TiWGe2 (Pmm2)

TiWGe2 was modelled from TiVGe2 (Pmm2; itself made from TiSi by substitution) by replacing V by W.

The geometry is from PBE (VASP, 500 eV cutoff) under symmetry constraints. Values from the machine-learned potential PET-OMat-S and r2SCAN (VASP) follow a separate relaxation.

Computing times, on virtual CPUs of a shared server
Method | k-points | One run
PBE (VASP) | 13×10×8 | 3.1 min on 1 CPU
r2SCAN (VASP) | 13×10×8 | 3 min on 2 CPUs
PET-OMat-S | n/a | under 1 s on 1 CPU
One run is the wall time to compute the 4-atom cell from scratch, at fixed geometry with those k-points, plus any analysis of its bands, orbitals and charges, which differs between methods.

The density of states is a broadened average over interpolated bands, and can be 20% or more from the value at the Fermi level itself. The Fermi velocity is from interpolated bands, which at times puts it 10 to 20% too low.

The crystal is orthorhombic (Pmm2). Its primitive cell in POSCAR format:
TiWGe2
1.0
0 0 -3.1251
0 4.1168 0
4.9547 0 0
Ti W Ge
1 1 2
Direct
0 0 0.9722
0.5 0 0.4737
0 0.5 0.6256
0.5 0.5 0.1315

Property | Method and value
Formation energy (eV/atom) | PBE gives −0.124, PET-OMat-S gives −0.118, r2SCAN gives −0.095
Volume per atom (Å³) | PBE gives 15.94, PET-OMat-S gives 15.90, r2SCAN gives 15.62
Bulk modulus (GPa) | PET-OMat-S gives 155
Density of states at E_F (states/eV per atom) | PBE gives 0.43, r2SCAN gives 0.38
Mean Fermi velocity (10⁵ m/s) | PBE gives 5.6, r2SCAN gives 6.2

It has no band gap in PBE, and the states at the Fermi level are mainly W d and Ti d.

At 0 K, PET-OMat-S finds no imaginary vibration in a supercell of 64 atoms.